Hexagonal YPt2Ga3 from first principles

This crystal was built from YRh2Ga3 (P6/mmm) by replacing Rh by Pt.

The geometry is from r2SCAN (our DFT code, 500 eV cutoff) under symmetry constraints. Values from PBEsol (our DFT code) follow a separate relaxation.

Computing times, on virtual CPUs of a shared AMD EPYC server
Method | k-points | One run
r2SCAN (our DFT code) | 9×9×10 | 45 s on 1 CPU
PBEsol (our DFT code) | 9×9×10 | 25 s on 1 CPU
MS0 (VASP) | 9×9×10 | not given
MS2 (GPAW) | 9×9×10 | not given
HSE06 (our DFT code) | 7×7×8 | 33 s on 6 CPUs
HSEsol (our DFT code) | 7×7×8 | 28 s on 6 CPUs
One run is the wall time to compute the 6-atom cell from scratch, at fixed geometry with those k-points, plus any analysis of its bands, orbitals and charges, which differs between methods.

A machine-learned potential finds that this structure, once disturbed, distorts and gains at least 44 meV per atom. The plasma energy is the unscreened one, from the bands' slopes on the Fermi surface, which was sampled on a fine grid of its own, and not on the k-mesh. It is not the plasmon's energy, which is shifted by transitions between bands. Among metals that have been measured, Drude fits to optical data mostly come within 10% of such values for simple and noble metals. They are up to about 40% lower for transition metals and their compounds, and lower still for strongly correlated ones. The mean over directions is a root mean square. Spin-orbit coupling can matter with Pt: in tests on metals with 5d elements, it lowered the plasma energy by 5% typically and 17% at most. The product ρλ of resistivity and mean free path follows from the Fermi surface alone, which was sampled on a fine grid of its own, and not on the k-mesh. It assumes one mean free path λ for all electrons, and gives neither ρ nor λ by itself. The smaller it is, the less resistivity a thin film's or wire's surfaces add. As a guide to real films it is rough: among metals that have been measured, fits to resistivity against thickness match it for some, and are larger for most, at times tenfold. The mean over directions is a harmonic one. Spin-orbit coupling can matter with Pt: in tests on W and Pt, it raised ρλ by 10 to 25%.

The crystal is hexagonal (P6/mmm). Its primitive cell in extended XYZ format, in Å:
6
Lattice="5.342 0 0 -2.671 4.6263 0 0 0 4.2305" pbc="T T T"
Ga 2.671 0 2.115
Ga 1.335 2.313 2.115
Ga -1.335 2.313 2.115
Y 0 0 0
Pt 0 3.084 0
Pt 2.671 1.542 0

Property | r2SCAN | PBEsol
Formation energy (eV/atom) | −0.869 | −0.824
Volume per atom (Å³) | 17.43 | 17.16
Drude plasma energy (mean over directions), in eV | 5.61 | 5.50
Resistivity times mean free path, ρλ (mean over directions), in 10⁻¹⁶ Ω m² | 13.6 | 13.4

It has no band gap in r2SCAN, and the states at the Fermi level are mainly Ga p and Pt d. It has none in HSE06 or HSEsol either.

At 0 K, PBEsol finds it unstable, with imaginary vibration at the zone centre (down to 31i cm⁻¹).